Relaxed structures: MoPd2Ge3

Films of MoPd2Ge3 were cut with (010) or (110) faces. Each has the bulk's composition, and bare surfaces. Indices refer to the conventional cell of the ordered crystal (Pmc21). The in-plane lattice was held at the bulk's, and all atoms relaxed.

The (010) surface of MoPd2Ge3 (Pmc21), 9.3 Å film, relaxed in r2SCAN:
12
Lattice="5.6576 0 0 0 3.5574 0 0 0 21.1921" pbc="T T F"
Ge 3.959 1.779 6.53
Mo 5.613 0 7.09
Pd 2.769 0 7.773
Ge 1.089 1.779 8.489
Ge 4.676 0 9.431
Pd 2.91 1.779 10.246
Pd 0.081 1.779 10.947
Ge 1.847 0 11.761
Ge 3.918 1.779 12.703
Pd 5.598 0 13.419
Mo 2.784 0 14.103
Ge 1.13 1.779 14.662

The (010) surface of MoPd2Ge3 (Pmc21), 9.3 Å film, relaxed in PBEsol:
12
Lattice="5.612 0 0 0 3.5584 0 0 0 21.1921" pbc="T T F"
Ge 3.915 1.779 6.591
Mo 5.573 0 7.114
Pd 2.742 0 7.813
Ge 1.074 1.779 8.508
Ge 4.646 0 9.46
Pd 2.897 1.779 10.229
Pd 0.091 1.779 10.963
Ge 1.84 0 11.733
Ge 3.88 1.779 12.684
Pd 5.548 0 13.379
Mo 2.767 0 14.078
Ge 1.109 1.779 14.601

The (110) surface of MoPd2Ge3 (Pmc21), 10.0 Å film, relaxed in r2SCAN:
36
Lattice="5.6576 0 0 0 10.0644 0 0 0 22.5713" pbc="T T F"
Ge 4.285 0.837 6.377
Ge 1.8 4.483 6.977
Pd 5.549 2.998 7.287
Ge 1.002 8.332 7.431
Mo 2.752 2.244 7.723
Pd 2.831 6.661 7.916
Pd 0.079 5.986 8.019
Mo 0.021 0.397 8.383
Pd 2.83 9.555 8.544
Ge 3.901 4.381 8.579
Ge 4.652 8.003 9.138
Ge 1.011 2.434 9.472
Ge 3.846 1.398 9.852
Ge 1.877 5.87 10.076
Ge 1.104 9.525 10.55
Pd 5.618 4.419 10.583
Mo 2.835 3.532 10.917
Pd 2.91 7.923 11.176
Pd 0.081 7.266 11.395
Mo 0.006 1.592 11.655
Pd 2.789 0.705 11.988
Ge 3.932 5.664 12.021
Ge 4.706 9.318 12.496
Ge 1.018 3.726 12.719
Ge 3.84 2.69 13.099
Ge 1.823 7.186 13.433
Ge 1.073 0.743 13.992
Pd 0.001 5.634 14.027
Mo 2.85 4.728 14.188
Pd 2.908 9.202 14.552
Pd 0.003 8.528 14.655
Mo 5.581 2.88 14.848
Ge 3.831 6.857 15.14
Pd 2.72 2.126 15.284
Ge 4.628 0.642 15.594
Ge 1.457 4.287 16.194

The (110) surface of MoPd2Ge3 (Pmc21), 10.0 Å film, relaxed in PBEsol:
36
Lattice="5.612 0 0 0 9.9739 0 0 0 22.5713" pbc="T T F"
Ge 4.232 0.762 6.382
Ge 1.782 4.418 6.998
Pd 5.488 2.929 7.273
Ge 0.998 8.226 7.413
Mo 2.721 2.18 7.725
Pd 2.826 6.584 7.915
Pd 0.083 5.906 8.038
Mo 0.032 0.37 8.379
Pd 2.814 9.443 8.538
Ge 3.88 4.308 8.596
Ge 4.625 7.908 9.165
Ge 0.99 2.417 9.467
Ge 3.815 1.359 9.852
Ge 1.862 5.818 10.069
Ge 1.093 9.439 10.54
Pd 5.56 4.375 10.584
Mo 2.807 3.489 10.917
Pd 2.902 7.868 11.158
Pd 0.096 7.185 11.413
Mo 0.001 1.589 11.654
Pd 2.754 0.703 11.987
Ge 3.899 5.613 12.031
Ge 4.668 9.234 12.502
Ge 1.009 3.72 12.72
Ge 3.796 2.662 13.104
Ge 1.819 7.144 13.406
Ge 1.074 0.77 13.975
Pd 0.008 5.609 14.033
Mo 2.838 4.708 14.192
Pd 2.889 9.146 14.533
Pd 0.02 8.468 14.657
Mo 5.527 2.898 14.846
Ge 3.804 6.826 15.158
Pd 2.682 2.15 15.298
Ge 4.588 0.661 15.573
Ge 1.426 4.316 16.189
